Relaxed structures: Cd3Se2Te

Films of Cd3Se2Te with (11-20) faces were cut to different thicknesses. Each has the bulk's composition, and bare surfaces. Indices refer to the conventional cell of the ordered crystal (P3m1). On the cubic axes of the simpler crystal in which Se and Te aren't told apart, (11-20) is of the type {110}. The in-plane lattice was held at the bulk's, and all atoms relaxed.

Cd3Se2Te (P3m1), relaxed in PBE (VASP):
{"group": "P3m1", "cell": {"a": 4.485, "c": 10.983}, "sites": [["Cd", "1a", 0, 0, 0.0129], ["Cd", "1b", "1/3", "2/3", 0.6529], ["Cd", "1c", "2/3", "1/3", 0.3337], ["Se", "1b", "1/3", "2/3", 0.409], ["Se", "1c", "2/3", "1/3", 0.0888], ["Te", "1a", 0, 0, 0.7526]]}

The (11-20) surface of Cd3Se2Te (P3m1), 4.5 Å film, relaxed in PBE (VASP):
12
Lattice="10.983 0 0 0 7.7682 0 0 0 15.2446" pbc="T T F"
Te 2.621 3.701 6.094
Se 6.295 1.055 6.36
Se 9.901 6.324 6.38
Cd 0.079 4.109 7.232
Cd 3.85 1.459 7.273
Cd 7.458 6.656 7.31
Cd 7.458 2.772 7.935
Cd 0.079 0.225 8.013
Cd 3.85 5.343 7.972
Se 9.901 2.44 8.864
Se 6.295 4.939 8.885
Te 2.621 7.585 9.151

The (11-20) surface of Cd3Se2Te (P3m1), 6.7 Å film, relaxed in PBE (VASP):
18
Lattice="10.983 0 0 0 7.7682 0 0 0 17.4891" pbc="T T F"
Te 2.742 3.934 6.175
Se 6.48 1.258 6.407
Se 9.977 6.432 6.421
Cd 3.917 1.507 6.877
Cd 0.061 4.092 6.973
Cd 7.436 6.66 7.009
Cd 7.208 2.389 8.745
Se 9.937 2.439 8.745
Cd 3.57 4.911 8.745
Se 6.307 4.984 8.745
Te 2.625 7.621 8.745
Cd 10.722 7.571 8.745
Cd 0.061 4.092 10.517
Cd 7.436 6.66 10.48
Cd 3.917 1.507 10.612
Se 6.48 1.258 11.082
Se 9.977 6.432 11.068
Te 2.742 3.934 11.314

The (11-20) surface of Cd3Se2Te (P3m1), 9.0 Å film, relaxed in PBE (VASP):
24
Lattice="10.983 0 0 0 7.7682 0 0 0 19.7337" pbc="T T F"
Te 2.703 3.894 6.058
Se 6.468 1.241 6.385
Se 9.978 6.427 6.415
Cd 3.931 1.561 6.978
Cd 0.102 4.135 7.106
Cd 7.481 6.711 7.165
Cd 3.679 5.029 8.458
Cd 7.255 2.487 8.591
Cd 10.803 7.685 8.598
Se 9.953 2.495 8.849
Te 2.677 7.671 8.843
Se 6.359 5.041 8.864
Se 6.359 1.157 10.87
Te 2.677 3.787 10.891
Se 9.953 6.38 10.885
Cd 10.803 3.801 11.136
Cd 7.255 6.371 11.142
Cd 3.679 1.145 11.276
Cd 0.102 0.251 12.627
Cd 7.481 2.827 12.569
Cd 3.931 5.445 12.755
Se 9.978 2.543 13.319
Se 6.468 5.125 13.349
Te 2.703 0.01 13.676
